Computed properties of ScFeO3 (P4mm)

The starting structure is that of BiCoO3 (P4mm), with Bi replaced by Sc and Co replaced by Fe.

Method
Structure relaxed by PBEsol in the program VASP. Also run on that structure: PBE+U (GPAW; U = 4.0 eV on Fe 3d, U = 6.2 eV on Ni 3d). Relaxed separately: the machine-learned potential MACE-MPA-0.

Computing times, on virtual CPUs of a shared server
Method | k-points | One run
PBEsol (VASP) | 10×10×7 | not given
PBE+U (GPAW) | 10×10×7 | 3 min on 2 CPUs
r2SCAN (Quantum ESPRESSO) | 10×10×7 | not given
MACE-MPA-0 | n/a | under 1 s on 1 CPU
One run is the wall time to compute the 5-atom cell from scratch, at fixed geometry with those k-points, plus any analysis of its bands, orbitals and charges, which differs between methods.

A machine-learned potential finds that this structure, once disturbed, distorts and gains at least 183 meV per atom. Bulk ScFeO3 was computed with parallel spins. At its relaxed geometry under PBEsol, the lower of two antiparallel starts ends about 320 meV per magnetic atom lower, so the moment, gap and stability given are not the ground state's.

Structure
The crystal is tetragonal (P4mm). Its primitive cell in extended XYZ format, in Å:
5
Lattice="3.5185 0 0 0 3.5185 0 0 0 4.8333" pbc="T T T"
O 1.759 0 3.602
O 1.759 1.759 0.938
O 0 1.759 3.602
Sc 0 0 4.704
Fe 1.759 1.759 2.758

Stability
At 0 K, MACE-MPA-0 finds it unstable, with imaginary vibration at the zone centre (down to 113i cm⁻¹).

Properties
Property | Method and value
Band gap (eV) | PBEsol gives 0.00, PBE+U gives 1.51
Formation energy (eV/atom) | PBEsol gives −2.119
Spin moment per atom (μB) | PBEsol gives 0.94, PBE+U gives 1.00
Volume per atom (Å³) | PBEsol gives 11.97, MACE-MPA-0 gives 12.85

It has no band gap in PBEsol, and the states at the Fermi level are mainly Fe d and O p. Local-orbital LDA in the program CP2K has no result, as it didn't converge within the allowed steps.

Experiment
A sample of this composition has been made, with a cell that fits R3c (quoted by Lovesey et al., 2016).